Relaxed structures: Fe2CoNi2

A uniaxial stress strained Fe2CoNi2 along [001]. Positive strain is tensile. The atoms and the rest of the lattice relaxed, so that the only stress is the imposed one.

Fe2CoNi2 (I4mm), -1.2% uniaxial strain along [001], spin-polarized, relaxed in PBEsol (VASP):
{"group": "I4mm", "cell": {"a": 2.439, "c": 17.877}, "sites": [["Co", "2a", 0, 0, 0.6044], ["Fe", "2a", 0, 0, 0.0019], ["Fe", "2a", 0, 0, 0.3964], ["Ni", "2a", 0, 0, 0.1993], ["Ni", "2a", 0, 0, 0.7979]]}

Fe2CoNi2 (I4mm), -2.4% uniaxial strain along [001], spin-polarized, relaxed in PBEsol (VASP):
{"group": "I4mm", "cell": {"a": 2.45, "c": 17.66}, "sites": [["Co", "2a", 0, 0, 0.6042], ["Fe", "2a", 0, 0, 0.0021], ["Fe", "2a", 0, 0, 0.3965], ["Ni", "2a", 0, 0, 0.1993], ["Ni", "2a", 0, 0, 0.7979]]}

Fe2CoNi2 (I4mm), -3.6% uniaxial strain along [001], spin-polarized, relaxed in PBEsol (VASP):
{"group": "I4mm", "cell": {"a": 2.462, "c": 17.443}, "sites": [["Co", "2a", 0, 0, 0.6039], ["Fe", "2a", 0, 0, 0.0022], ["Fe", "2a", 0, 0, 0.3967], ["Ni", "2a", 0, 0, 0.1992], ["Ni", "2a", 0, 0, 0.798]]}

Fe2CoNi2 (I4mm), -3.6% uniaxial strain along [001], other dimensions held, spin-polarized, relaxed in PBEsol (VASP):
{"group": "I4mm", "cell": {"a": 2.428, "c": 17.443}, "sites": [["Co", "2a", 0, 0, 0.6035], ["Fe", "2a", 0, 0, 0.0022], ["Fe", "2a", 0, 0, 0.3969], ["Ni", "2a", 0, 0, 0.1993], ["Ni", "2a", 0, 0, 0.7981]]}
